Relaxed structures from a DFT study of Gd on Al's site in Al2O3 (R-3c)

They can include metastable forms and reference structures, such as a clean host or a free molecule. Learned potentials proposed many of the starting structures, and made any amorphous part.

A periodic cell (Al31GdO48, charge +2), relaxed in HSE06:
80
Lattice="-4.7595 -8.2436 0 -9.5189 0 0 -4.7595 -2.7479 -8.6638" pbc="T T T"
Al -9.516 -8.137 -8.459
Al -7.257 -4.156 -8.482
Al -14.259 -8.175 -8.417
Al -11.68 -4.071 -8.416
O -11.057 -2.518 -7.653
O -8.392 -9.308 -7.634
O -11.153 -8.382 -7.557
O -15.842 -8.207 -7.596
O -8.741 -6.699 -7.617
O -13.53 -6.613 -7.555
O -10.934 -5.546 -7.601
O -8.855 -4.246 -7.61
O -6.905 -2.642 -7.603
O -13.446 -9.49 -7.537
O -6.119 -5.375 -7.549
Gd -4.895 -2.699 -7.359
O -12.865 -4.099 -6.888
Al -11.873 -6.881 -6.71
Al -7.12 -6.802 -6.732
Al -9.482 -2.732 -6.741
Al -16.516 -9.48 -6.391
Al -9.518 -5.512 -6.269
Al -11.986 -9.596 -6.207
Al -14.265 -5.555 -6.078
O -12.665 -3.115 -5.823
O -10.29 -9.757 -5.416
O -15.028 -9.741 -5.389
O -12.657 -8.152 -5.37
O -7.84 -8.163 -5.42
O -15.215 -6.898 -5.363
O -10.432 -6.903 -5.424
O -7.87 -5.63 -5.421
O -10.235 -4.046 -5.414
O -8.106 -2.751 -5.375
O -12.619 -5.734 -5.285
O -5.529 -4.075 -5.344
Al -9.514 -8.283 -4.629
Al -7.194 -4.16 -4.56
Al -14.296 -8.273 -4.534
Al -11.829 -4.254 -4.535
Al -7.154 -6.901 -4.074
Al -9.532 -2.764 -4.091
Al -4.922 -2.797 -4.121
Al -11.909 -6.934 -4.049
O -4.06 -1.338 -3.377
O -8.811 -7.016 -3.272
O -3.843 -4.097 -3.318
O -11.195 -2.859 -3.273
O -11.01 -8.277 -3.208
O -6.229 -8.273 -3.211
O -13.575 -7.014 -3.187
O -11.169 -5.41 -3.235
O -6.438 -5.424 -3.198
O -8.617 -4.139 -3.231
O -6.482 -2.882 -3.211
O -8.827 -1.278 -3.192
Al -2.478 -1.375 -2.498
Al -9.521 -5.523 -2.426
Al -4.753 -5.475 -2.446
Al -7.183 -1.396 -2.381
Al -9.561 -8.231 -1.969
Al -11.913 -4.11 -1.968
Al -14.3 -8.239 -1.918
Al -7.157 -4.122 -1.911
O -7.917 -8.38 -1.174
O -12.839 -5.454 -1.164
O -10.24 -6.732 -1.125
O -8.086 -5.462 -1.061
O -10.273 -4.235 -1.115
O -5.487 -4.236 -1.103
O -3.094 -2.625 -1.12
O -5.671 -1.388 -1.113
O -7.882 -2.597 -0.999
O -12.673 -8.351 -0.933
O -5.496 -6.831 -0.928
O -10.353 -1.297 -0.875
Al -11.861 -6.771 -0.315
Al -9.565 -2.839 -0.313
Al -4.752 -2.762 -0.257
Al -7.258 -6.866 -0.246

A periodic cell (Al31GdO48, charge -2), relaxed in HSE06:
80
Lattice="-4.7595 -8.2436 0 -9.5189 0 0 -4.7595 -2.7479 -8.6638" pbc="T T T"
Al -9.513 -8.166 -8.474
Al -11.825 -4.16 -8.482
Al -7.203 -4.164 -8.481
Al -14.271 -8.245 -8.422
O -13.438 -9.58 -7.559
O -8.4 -9.27 -7.57
O -11.149 -8.384 -7.561
O -15.84 -8.296 -7.557
O -13.532 -6.863 -7.554
O -8.76 -6.71 -7.598
O -10.938 -5.538 -7.6
O -6.188 -5.469 -7.563
O -13.328 -4.584 -7.56
O -8.832 -4.236 -7.597
O -11.197 -2.631 -7.565
O -6.787 -2.642 -7.589
Gd -4.746 -2.757 -7.036
Al -11.882 -6.885 -6.729
Al -7.12 -6.855 -6.729
Al -9.529 -2.747 -6.73
Al -9.511 -5.496 -6.277
Al -11.976 -9.602 -6.209
Al -16.594 -9.549 -6.205
Al -14.237 -5.585 -6.201
O -14.974 -9.728 -5.388
O -12.636 -8.117 -5.386
O -7.874 -8.093 -5.401
O -15.201 -6.896 -5.387
O -10.421 -6.863 -5.428
O -12.576 -5.62 -5.395
O -7.869 -5.603 -5.427
O -10.24 -4.024 -5.427
O -8.077 -2.781 -5.404
O -10.354 -9.672 -5.311
O -5.473 -4.146 -5.307
O -12.7 -2.68 -5.309
Al -9.529 -8.234 -4.566
Al -11.871 -4.113 -4.562
Al -7.13 -4.145 -4.564
Al -14.27 -8.245 -4.387
Al -11.897 -6.86 -4.084
Al -7.138 -6.882 -4.085
Al -9.498 -2.748 -4.085
Al -4.75 -2.749 -4.144
O -10.945 -8.216 -3.253
O -6.268 -8.248 -3.292
O -8.793 -6.965 -3.25
O -13.515 -6.931 -3.286
O -8.595 -4.139 -3.252
O -3.821 -4.115 -3.256
O -6.397 -2.872 -3.258
O -8.752 -1.311 -3.284
O -4.034 -1.26 -3.259
O -11.143 -5.381 -3.249
O -6.437 -5.385 -3.243
O -11.144 -2.89 -3.244
Al -4.75 -5.525 -2.463
Al -7.149 -1.365 -2.472
Al -2.352 -1.357 -2.468
Al -9.51 -5.496 -2.4
Al -9.525 -8.253 -1.946
Al -11.894 -4.108 -1.943
Al -7.119 -4.127 -1.944
Al -14.248 -8.253 -1.169
O -12.395 -8.336 -1.178
O -10.532 -1.551 -1.154
O -7.886 -8.362 -1.131
O -10.22 -6.751 -1.079
O -5.593 -6.603 -1.149
O -12.808 -5.476 -1.127
O -8.068 -5.482 -1.08
O -10.243 -4.251 -1.079
O -5.479 -4.197 -1.094
O -7.848 -2.652 -1.129
O -3.143 -2.66 -1.093
O -5.635 -1.405 -1.097
Al -7.2 -6.871 -0.237
Al -11.86 -6.815 -0.232
Al -9.479 -2.801 -0.228
Al -4.753 -2.751 -0.25

A periodic cell (Al31GdO48, charge +1, net moment 1 μB), relaxed in HSE06:
80
Lattice="-4.7595 -8.2436 0 -9.5189 0 0 -4.7595 -2.7479 -8.6638" pbc="T T T"
Al -14.305 -8.274 -8.493
Al -11.777 -4.192 -8.493
Al -7.229 -4.148 -8.453
Al -9.518 -8.159 -8.45
O -13.43 -9.545 -7.566
O -8.433 -9.318 -7.596
O -11.157 -8.364 -7.571
O -15.839 -8.294 -7.568
O -8.76 -6.705 -7.603
O -10.928 -5.541 -7.596
O -6.181 -5.472 -7.582
O -13.344 -4.725 -7.634
O -8.842 -4.221 -7.601
O -11.213 -2.647 -7.575
O -6.751 -2.625 -7.608
O -13.493 -6.812 -7.478
Gd -4.723 -2.814 -7.176
Al -11.801 -6.881 -6.677
Al -7.132 -6.858 -6.747
Al -9.538 -2.734 -6.736
Al -9.493 -5.478 -6.261
Al -16.618 -9.561 -6.221
Al -11.945 -9.605 -6.231
Al -14.282 -5.577 -6.138
O -14.996 -9.727 -5.394
O -10.301 -9.707 -5.391
O -12.629 -8.119 -5.392
O -7.855 -8.105 -5.395
O -15.202 -6.902 -5.377
O -10.416 -6.861 -5.405
O -12.603 -5.628 -5.373
O -7.847 -5.601 -5.428
O -5.474 -4.097 -5.367
O -10.246 -4.009 -5.419
O -12.75 -2.717 -5.378
O -8.084 -2.744 -5.401
Al -9.52 -8.255 -4.588
Al -11.883 -4.111 -4.572
Al -7.135 -4.124 -4.582
Al -14.274 -8.258 -4.547
Al -4.752 -2.749 -4.171
Al -11.895 -6.859 -4.06
Al -7.144 -6.877 -4.082
Al -9.512 -2.752 -4.093
O -8.801 -6.982 -3.26
O -11.158 -5.367 -3.253
O -8.59 -4.137 -3.269
O -3.821 -4.103 -3.265
O -6.397 -2.884 -3.282
O -4.053 -1.259 -3.275
O -11.006 -8.238 -3.217
O -6.212 -8.246 -3.224
O -13.548 -6.984 -3.219
O -6.408 -5.415 -3.217
O -11.139 -2.839 -3.209
O -8.792 -1.256 -3.228
Al -7.134 -1.423 -2.456
Al -9.513 -5.5 -2.45
Al -4.734 -5.473 -2.425
Al -2.419 -1.355 -2.44
Al -9.54 -8.242 -1.961
Al -11.899 -4.109 -1.959
Al -7.125 -4.149 -1.963
Al -14.282 -8.224 -1.933
O -7.86 -2.672 -1.157
O -7.905 -8.359 -1.133
O -10.267 -6.76 -1.102
O -12.812 -5.468 -1.134
O -8.079 -5.489 -1.085
O -10.24 -4.241 -1.095
O -5.479 -4.237 -1.097
O -3.099 -2.624 -1.097
O -5.681 -1.394 -1.113
O -12.694 -8.372 -0.951
O -5.478 -6.791 -0.995
O -10.418 -1.31 -0.991
Al -9.549 -2.762 -0.363
Al -7.199 -6.867 -0.251
Al -4.741 -2.759 -0.254
Al -11.89 -6.816 -0.241

A periodic cell (Al31GdO48, charge +2), relaxed in DD-RSH-CAM:
80
Lattice="-4.7595 -8.2436 0 -9.5189 0 0 -4.7595 -2.7479 -8.6638" pbc="T T T"
Al -9.512 -8.138 -8.46
Al -7.256 -4.149 -8.486
Al -14.259 -8.176 -8.415
Al -11.673 -4.067 -8.414
O -8.378 -9.304 -7.647
O -11.154 -8.379 -7.555
O -15.837 -8.203 -7.593
O -8.741 -6.699 -7.616
O -13.529 -6.613 -7.555
O -10.927 -5.539 -7.598
O -8.851 -4.248 -7.61
O -6.908 -2.635 -7.616
O -11.056 -2.515 -7.649
O -13.445 -9.491 -7.54
O -6.116 -5.375 -7.55
Gd -4.897 -2.679 -7.338
O -12.863 -4.094 -6.897
Al -11.869 -6.879 -6.711
Al -7.118 -6.797 -6.732
Al -9.481 -2.733 -6.744
Al -16.504 -9.465 -6.402
Al -9.516 -5.512 -6.27
Al -11.99 -9.593 -6.21
Al -14.266 -5.563 -6.071
O -12.658 -3.141 -5.836
O -10.297 -9.757 -5.404
O -15.026 -9.74 -5.392
O -12.658 -8.152 -5.367
O -7.836 -8.159 -5.423
O -15.215 -6.9 -5.356
O -10.433 -6.905 -5.425
O -7.867 -5.631 -5.423
O -10.231 -4.048 -5.412
O -8.109 -2.749 -5.378
O -12.617 -5.737 -5.289
O -5.526 -4.079 -5.33
Al -9.513 -8.284 -4.631
Al -7.198 -4.163 -4.558
Al -14.297 -8.277 -4.528
Al -11.828 -4.259 -4.541
Al -11.913 -6.936 -4.051
Al -7.153 -6.901 -4.071
Al -9.534 -2.765 -4.093
Al -4.938 -2.797 -4.104
O -4.068 -1.337 -3.377
O -8.813 -7.02 -3.274
O -3.843 -4.094 -3.318
O -11.199 -2.859 -3.278
O -11.014 -8.275 -3.203
O -6.232 -8.276 -3.21
O -13.579 -7.017 -3.184
O -11.17 -5.406 -3.242
O -6.436 -5.423 -3.195
O -8.617 -4.143 -3.234
O -6.49 -2.888 -3.203
O -8.827 -1.279 -3.189
Al -2.489 -1.374 -2.507
Al -9.525 -5.524 -2.428
Al -4.748 -5.471 -2.448
Al -7.184 -1.399 -2.376
Al -9.567 -8.227 -1.968
Al -11.912 -4.107 -1.972
Al -14.303 -8.241 -1.912
Al -7.157 -4.128 -1.909
O -7.921 -8.382 -1.18
O -12.837 -5.45 -1.169
O -10.244 -6.726 -1.129
O -8.09 -5.466 -1.061
O -10.274 -4.239 -1.117
O -5.484 -4.239 -1.1
O -3.091 -2.62 -1.121
O -5.673 -1.387 -1.108
O -7.885 -2.599 -1.001
O -12.669 -8.353 -0.934
O -5.494 -6.829 -0.929
O -10.344 -1.3 -0.865
Al -11.863 -6.773 -0.323
Al -9.568 -2.849 -0.318
Al -4.749 -2.761 -0.252
Al -7.256 -6.866 -0.246

A periodic cell (Al31GdO48), relaxed in DD-RSH-CAM:
80
Lattice="-4.7595 -8.2436 0 -9.5189 0 0 -4.7595 -2.7479 -8.6638" pbc="T T T"
Al -9.512 -8.153 -8.457
Al -11.816 -4.172 -8.458
Al -7.22 -4.169 -8.458
Al -14.276 -8.246 -8.422
O -13.438 -9.583 -7.562
O -8.415 -9.297 -7.614
O -11.154 -8.389 -7.569
O -15.851 -8.302 -7.561
O -13.537 -6.853 -7.561
O -8.764 -6.706 -7.598
O -10.939 -5.544 -7.599
O -6.19 -5.471 -7.569
O -13.352 -4.554 -7.612
O -8.844 -4.241 -7.596
O -11.2 -2.629 -7.569
O -6.778 -2.645 -7.614
Gd -4.751 -2.751 -7.153
Al -11.887 -6.889 -6.739
Al -7.124 -6.857 -6.738
Al -9.535 -2.748 -6.737
Al -9.516 -5.5 -6.263
Al -16.609 -9.559 -6.225
Al -11.975 -9.611 -6.225
Al -14.245 -5.573 -6.225
O -14.992 -9.73 -5.385
O -10.33 -9.698 -5.353
O -12.633 -8.126 -5.386
O -7.855 -8.105 -5.388
O -15.202 -6.886 -5.385
O -10.437 -6.878 -5.418
O -12.602 -5.636 -5.388
O -7.861 -5.609 -5.419
O -5.474 -4.105 -5.354
O -10.249 -4.014 -5.42
O -8.089 -2.76 -5.388
O -12.744 -2.697 -5.35
Al -14.274 -8.247 -4.553
Al -9.529 -8.248 -4.575
Al -11.888 -4.115 -4.574
Al -7.128 -4.137 -4.574
Al -4.757 -2.75 -4.158
Al -11.895 -6.864 -4.082
Al -7.144 -6.875 -4.082
Al -9.509 -2.755 -4.083
O -8.805 -6.98 -3.256
O -11.154 -5.371 -3.257
O -8.586 -4.141 -3.257
O -3.813 -4.105 -3.265
O -6.402 -2.887 -3.264
O -4.053 -1.255 -3.265
O -10.999 -8.231 -3.211
O -6.205 -8.247 -3.225
O -13.552 -6.988 -3.225
O -6.404 -5.416 -3.21
O -11.14 -2.843 -3.209
O -8.79 -1.256 -3.226
Al -9.515 -5.498 -2.411
Al -4.723 -5.477 -2.428
Al -7.134 -1.412 -2.429
Al -2.409 -1.359 -2.429
Al -9.54 -8.241 -1.951
Al -11.877 -4.107 -1.951
Al -7.129 -4.15 -1.952
Al -14.274 -8.247 -1.92
O -7.9 -8.37 -1.14
O -10.248 -6.753 -1.091
O -12.808 -5.463 -1.14
O -8.064 -5.507 -1.091
O -10.233 -4.238 -1.091
O -5.474 -4.242 -1.095
O -7.837 -2.667 -1.142
O -3.107 -2.63 -1.096
O -5.688 -1.385 -1.095
O -12.664 -8.351 -0.987
O -5.472 -6.804 -0.986
O -10.409 -1.345 -0.984
Al -7.211 -6.883 -0.243
Al -11.867 -6.802 -0.243
Al -9.466 -2.81 -0.243
Al -4.755 -2.751 -0.246

A periodic cell (Al31GdO48, charge -1, net moment 1 μB), relaxed in DD-RSH-CAM:
80
Lattice="-4.7595 -8.2436 0 -9.5189 0 0 -4.7595 -2.7479 -8.6638" pbc="T T T"
Al -9.507 -8.155 -8.468
Al -11.812 -4.171 -8.469
Al -7.211 -4.166 -8.468
Al -14.27 -8.245 -8.409
O -8.396 -9.285 -7.617
O -11.151 -8.382 -7.559
O -8.761 -6.709 -7.589
O -10.935 -5.539 -7.59
O -6.188 -5.474 -7.559
O -13.345 -4.57 -7.617
O -8.834 -4.241 -7.589
O -11.191 -2.63 -7.56
O -6.786 -2.636 -7.62
O -13.438 -9.578 -7.548
O -15.841 -8.297 -7.548
O -13.532 -6.858 -7.548
Gd -4.755 -2.751 -7.104
Al -11.882 -6.885 -6.725
Al -7.121 -6.856 -6.724
Al -9.527 -2.748 -6.725
Al -9.51 -5.497 -6.263
Al -16.596 -9.557 -6.215
Al -11.97 -9.603 -6.216
Al -14.244 -5.576 -6.215
O -14.98 -9.725 -5.369
O -12.634 -8.123 -5.369
O -7.854 -8.104 -5.383
O -15.195 -6.891 -5.368
O -10.429 -6.868 -5.415
O -12.595 -5.63 -5.383
O -7.863 -5.609 -5.415
O -10.24 -4.016 -5.416
O -8.082 -2.76 -5.384
O -10.341 -9.675 -5.323
O -5.477 -4.13 -5.324
O -12.712 -2.689 -5.325
Al -9.528 -8.24 -4.562
Al -11.877 -4.111 -4.562
Al -7.126 -4.141 -4.562
Al -14.27 -8.245 -4.47
Al -4.751 -2.749 -4.16
Al -11.896 -6.864 -4.072
Al -7.134 -6.88 -4.072
Al -9.501 -2.747 -4.072
O -3.816 -4.113 -3.259
O -6.399 -2.875 -3.259
O -4.036 -1.256 -3.259
O -10.964 -8.222 -3.225
O -6.211 -8.241 -3.214
O -13.536 -6.981 -3.214
O -8.792 -6.973 -3.247
O -11.149 -5.378 -3.248
O -6.423 -5.393 -3.224
O -8.59 -4.137 -3.248
O -11.143 -2.873 -3.224
O -8.784 -1.267 -3.214
Al -9.51 -5.497 -2.398
Al -4.743 -5.489 -2.431
Al -7.126 -1.386 -2.432
Al -2.382 -1.372 -2.431
Al -9.526 -8.247 -1.944
Al -11.884 -4.108 -1.944
Al -7.121 -4.136 -1.944
Al -14.267 -8.246 -1.705
O -12.497 -8.362 -1.092
O -7.894 -8.366 -1.135
O -10.228 -6.751 -1.08
O -5.536 -6.658 -1.089
O -12.802 -5.464 -1.135
O -8.066 -5.493 -1.08
O -10.236 -4.25 -1.08
O -5.472 -4.208 -1.088
O -7.836 -2.665 -1.136
O -3.128 -2.647 -1.087
O -10.495 -1.474 -1.087
O -5.65 -1.397 -1.088
Al -7.2 -6.874 -0.244
Al -11.858 -6.811 -0.244
Al -9.472 -2.808 -0.243
Al -4.75 -2.75 -0.239

A periodic cell (Al31GdO48, charge -2), relaxed in DD-RSH-CAM:
80
Lattice="-4.7595 -8.2436 0 -9.5189 0 0 -4.7595 -2.7479 -8.6638" pbc="T T T"
Al -9.505 -8.162 -8.476
Al -11.824 -4.169 -8.482
Al -7.209 -4.16 -8.483
Al -14.271 -8.245 -8.417
O -13.44 -9.579 -7.559
O -8.39 -9.269 -7.584
O -11.149 -8.384 -7.564
O -15.839 -8.295 -7.558
O -13.531 -6.864 -7.556
O -8.761 -6.707 -7.598
O -10.935 -5.54 -7.6
O -6.189 -5.47 -7.566
O -13.335 -4.59 -7.577
O -8.834 -4.238 -7.598
O -11.195 -2.632 -7.567
O -6.794 -2.635 -7.6
Gd -4.747 -2.755 -7.013
Al -11.881 -6.888 -6.73
Al -7.119 -6.853 -6.73
Al -9.531 -2.747 -6.73
Al -9.51 -5.496 -6.278
Al -11.98 -9.602 -6.209
Al -16.591 -9.545 -6.206
Al -14.235 -5.587 -6.203
O -14.975 -9.733 -5.394
O -12.63 -8.115 -5.391
O -7.876 -8.091 -5.404
O -15.205 -6.892 -5.392
O -10.423 -6.863 -5.429
O -12.573 -5.619 -5.4
O -7.869 -5.605 -5.427
O -10.237 -4.022 -5.428
O -8.077 -2.783 -5.407
O -10.358 -9.668 -5.3
O -5.474 -4.152 -5.297
O -12.695 -2.677 -5.299
Al -9.533 -8.232 -4.562
Al -7.129 -4.15 -4.56
Al -11.867 -4.11 -4.558
Al -14.27 -8.244 -4.386
Al -11.897 -6.857 -4.091
Al -7.14 -6.883 -4.091
Al -9.495 -2.75 -4.091
Al -4.75 -2.749 -4.132
O -6.274 -8.252 -3.311
O -8.795 -6.967 -3.252
O -13.516 -6.923 -3.307
O -11.144 -5.379 -3.251
O -8.592 -4.14 -3.253
O -3.818 -4.115 -3.252
O -6.399 -2.874 -3.252
O -8.745 -1.315 -3.306
O -4.034 -1.258 -3.254
O -10.948 -8.214 -3.248
O -6.438 -5.386 -3.24
O -11.142 -2.89 -3.242
Al -4.747 -5.532 -2.464
Al -7.158 -1.362 -2.472
Al -2.345 -1.352 -2.47
Al -9.51 -5.496 -2.4
Al -9.525 -8.255 -1.946
Al -11.895 -4.106 -1.944
Al -7.116 -4.127 -1.945
O -12.413 -8.346 -1.167
O -7.886 -8.36 -1.136
Al -14.254 -8.252 -1.119
O -10.221 -6.75 -1.081
O -5.58 -6.606 -1.143
O -12.805 -5.477 -1.132
O -8.069 -5.484 -1.081
O -10.241 -4.253 -1.08
O -5.477 -4.199 -1.089
O -7.849 -2.654 -1.132
O -3.14 -2.658 -1.088
O -10.532 -1.538 -1.149
O -5.638 -1.402 -1.09
Al -4.753 -2.751 -0.25
Al -7.201 -6.868 -0.236
Al -11.855 -6.815 -0.231
Al -9.482 -2.807 -0.228

A periodic cell (Al31GdO48, charge +1, net moment 1 μB), relaxed in DD-RSH-CAM:
80
Lattice="-4.7595 -8.2436 0 -9.5189 0 0 -4.7595 -2.7479 -8.6638" pbc="T T T"
Al -14.316 -8.301 -8.505
Al -11.801 -4.209 -8.48
Al -7.243 -4.141 -8.452
Al -9.515 -8.156 -8.448
O -13.371 -4.747 -7.651
O -13.434 -9.554 -7.568
O -8.425 -9.312 -7.602
O -11.147 -8.367 -7.556
O -15.843 -8.299 -7.569
O -8.76 -6.703 -7.597
O -10.926 -5.545 -7.586
O -6.187 -5.474 -7.591
O -8.845 -4.225 -7.594
O -11.22 -2.65 -7.568
O -6.747 -2.623 -7.616
O -13.484 -6.9 -7.4
Gd -4.72 -2.823 -7.174
Al -7.123 -6.851 -6.751
Al -11.768 -6.887 -6.65
Al -9.542 -2.733 -6.735
Al -9.483 -5.471 -6.255
Al -16.614 -9.562 -6.215
Al -11.94 -9.607 -6.226
Al -14.264 -5.572 -6.141
O -14.991 -9.726 -5.393
O -10.298 -9.705 -5.377
O -12.619 -8.121 -5.38
O -7.846 -8.103 -5.396
O -15.193 -6.897 -5.377
O -10.407 -6.86 -5.395
O -12.591 -5.627 -5.362
O -7.842 -5.6 -5.422
O -5.467 -4.102 -5.358
O -10.241 -4.004 -5.411
O -12.746 -2.716 -5.366
O -8.083 -2.743 -5.4
Al -9.514 -8.256 -4.582
Al -11.878 -4.108 -4.563
Al -7.13 -4.123 -4.579
Al -14.27 -8.257 -4.545
Al -4.751 -2.748 -4.166
Al -7.142 -6.874 -4.084
Al -9.509 -2.751 -4.092
Al -11.898 -6.856 -4.042
O -8.801 -6.983 -3.258
O -8.586 -4.138 -3.269
O -3.815 -4.1 -3.257
O -6.397 -2.887 -3.277
O -4.056 -1.255 -3.27
O -11.005 -8.235 -3.206
O -6.21 -8.242 -3.228
O -13.551 -6.981 -3.211
O -11.154 -5.363 -3.242
O -6.408 -5.412 -3.212
O -11.137 -2.839 -3.201
O -8.792 -1.252 -3.228
Al -9.507 -5.499 -2.454
Al -7.135 -1.428 -2.454
Al -4.732 -5.465 -2.419
Al -2.422 -1.347 -2.441
Al -9.547 -8.246 -1.955
Al -7.127 -4.152 -1.961
Al -11.897 -4.106 -1.951
Al -14.283 -8.213 -1.934
O -7.864 -2.675 -1.166
O -7.914 -8.359 -1.133
O -10.271 -6.757 -1.1
O -12.812 -5.463 -1.13
O -8.082 -5.495 -1.081
O -10.228 -4.234 -1.08
O -5.479 -4.236 -1.091
O -3.103 -2.617 -1.092
O -5.695 -1.397 -1.1
O -5.478 -6.783 -0.994
O -10.432 -1.298 -1.005
O -12.705 -8.372 -0.944
Al -9.561 -2.725 -0.385
Al -7.198 -6.87 -0.243
Al -11.896 -6.821 -0.238
Al -4.747 -2.759 -0.246

A periodic cell (Al31GdO48, charge +2, net moment 2 μB), relaxed in DD-RSH-CAM:
80
Lattice="-4.7595 -8.2436 0 -9.5189 0 0 -4.7595 -2.7479 -8.6638" pbc="T T T"
Al -14.336 -8.24 -8.567
Al -11.814 -4.208 -8.468
Al -7.277 -4.128 -8.469
Al -9.476 -8.142 -8.446
O -6.891 -2.521 -7.651
O -8.418 -9.331 -7.606
O -11.15 -8.378 -7.585
O -15.816 -8.311 -7.569
O -8.745 -6.701 -7.597
O -10.93 -5.555 -7.591
O -6.196 -5.446 -7.596
O -13.382 -4.719 -7.64
O -8.858 -4.231 -7.586
O -11.221 -2.667 -7.556
O -13.558 -9.561 -7.398
O -13.497 -6.935 -7.397
Gd -4.788 -2.812 -7.185
Al -11.762 -6.897 -6.666
Al -7.106 -6.85 -6.748
Al -9.614 -2.848 -6.651
Al -9.476 -5.516 -6.253
Al -16.634 -9.58 -6.219
Al -11.935 -9.611 -6.16
Al -14.25 -5.552 -6.143
O -14.995 -9.744 -5.392
O -10.305 -9.712 -5.371
O -12.632 -8.128 -5.393
O -7.842 -8.111 -5.402
O -15.189 -6.887 -5.393
O -10.407 -6.882 -5.402
O -12.586 -5.639 -5.37
O -7.84 -5.609 -5.415
O -5.481 -4.092 -5.358
O -10.244 -4.044 -5.387
O -8.087 -2.764 -5.375
O -12.763 -2.727 -5.375
Al -14.282 -8.252 -4.551
Al -9.502 -8.259 -4.58
Al -11.892 -4.118 -4.565
Al -7.131 -4.137 -4.562
Al -4.751 -2.754 -4.157
Al -7.136 -6.874 -4.096
Al -9.498 -2.753 -4.052
Al -11.892 -6.856 -4.046
O -8.796 -6.982 -3.267
O -3.808 -4.102 -3.26
O -6.398 -2.888 -3.267
O -4.055 -1.254 -3.277
O -11.001 -8.234 -3.21
O -6.202 -8.239 -3.238
O -13.54 -6.983 -3.228
O -11.154 -5.363 -3.242
O -6.408 -5.419 -3.2
O -8.581 -4.146 -3.247
O -11.132 -2.832 -3.197
O -8.784 -1.253 -3.224
Al -9.511 -5.509 -2.49
Al -2.424 -1.339 -2.459
Al -4.716 -5.465 -2.43
Al -7.121 -1.421 -2.439
Al -14.246 -8.223 -1.961
Al -9.55 -8.244 -1.964
Al -11.893 -4.093 -1.95
Al -7.118 -4.135 -1.958
O -7.909 -8.328 -1.152
O -7.869 -2.673 -1.151
O -10.253 -6.752 -1.092
O -12.792 -5.454 -1.125
O -8.075 -5.508 -1.052
O -10.218 -4.205 -1.081
O -5.471 -4.245 -1.091
O -3.11 -2.599 -1.099
O -5.692 -1.391 -1.097
O -12.683 -8.374 -0.965
O -5.412 -6.782 -1.027
O -10.438 -1.248 -0.983
Al -7.065 -6.843 -0.394
Al -9.57 -2.68 -0.384
Al -4.76 -2.757 -0.254
Al -11.888 -6.837 -0.246

A periodic cell (Al31GdO48, charge +2, net moment 2 μB), relaxed in HSE06:
80
Lattice="-4.7595 -8.2436 0 -9.5189 0 0 -4.7595 -2.7479 -8.6638" pbc="T T T"
Al -14.305 -8.234 -8.539
Al -11.795 -4.196 -8.476
Al -7.27 -4.15 -8.471
Al -9.487 -8.146 -8.442
O -8.422 -9.331 -7.595
O -11.165 -8.377 -7.588
O -15.808 -8.316 -7.555
O -8.744 -6.706 -7.596
O -10.932 -5.551 -7.597
O -6.191 -5.447 -7.59
O -13.367 -4.709 -7.625
O -8.853 -4.231 -7.591
O -11.211 -2.662 -7.565
O -6.889 -2.536 -7.638
O -13.502 -9.573 -7.431
O -13.508 -6.868 -7.439
Gd -4.784 -2.8 -7.17
Al -11.792 -6.884 -6.681
Al -7.113 -6.85 -6.736
Al -9.592 -2.829 -6.666
Al -9.486 -5.512 -6.253
Al -16.633 -9.58 -6.218
Al -11.944 -9.597 -6.16
Al -14.262 -5.565 -6.138
O -14.993 -9.736 -5.394
O -10.305 -9.71 -5.385
O -12.644 -8.119 -5.392
O -7.846 -8.113 -5.397
O -15.2 -6.894 -5.384
O -10.414 -6.88 -5.405
O -12.595 -5.632 -5.372
O -7.847 -5.607 -5.416
O -5.484 -4.09 -5.368
O -10.246 -4.041 -5.393
O -8.083 -2.76 -5.378
O -12.764 -2.73 -5.387
Al -9.507 -8.257 -4.583
Al -11.892 -4.117 -4.567
Al -7.133 -4.136 -4.565
Al -14.285 -8.252 -4.542
Al -4.753 -2.753 -4.161
Al -11.893 -6.855 -4.055
Al -7.142 -6.874 -4.087
Al -9.501 -2.757 -4.06
O -8.797 -6.981 -3.26
O -3.817 -4.103 -3.264
O -6.395 -2.885 -3.27
O -4.053 -1.258 -3.28
O -11.002 -8.234 -3.218
O -6.205 -8.24 -3.228
O -13.541 -6.983 -3.223
O -11.157 -5.368 -3.243
O -6.406 -5.418 -3.204
O -8.585 -4.141 -3.246
O -11.135 -2.831 -3.204
O -8.787 -1.259 -3.22
Al -9.515 -5.506 -2.469
Al -2.421 -1.346 -2.455
Al -4.72 -5.47 -2.427
Al -7.122 -1.417 -2.443
Al -14.25 -8.23 -1.951
Al -9.545 -8.244 -1.964
Al -11.896 -4.103 -1.954
Al -7.118 -4.134 -1.959
O -7.904 -8.333 -1.146
O -10.245 -6.757 -1.09
O -12.792 -5.463 -1.121
O -8.07 -5.496 -1.064
O -10.23 -4.218 -1.089
O -5.475 -4.244 -1.093
O -7.865 -2.67 -1.145
O -3.106 -2.613 -1.104
O -5.683 -1.391 -1.106
O -12.679 -8.376 -0.961
O -5.42 -6.79 -1.014
O -10.432 -1.264 -0.967
Al -7.09 -6.84 -0.382
Al -9.56 -2.717 -0.372
Al -4.755 -2.761 -0.258
Al -11.878 -6.835 -0.246
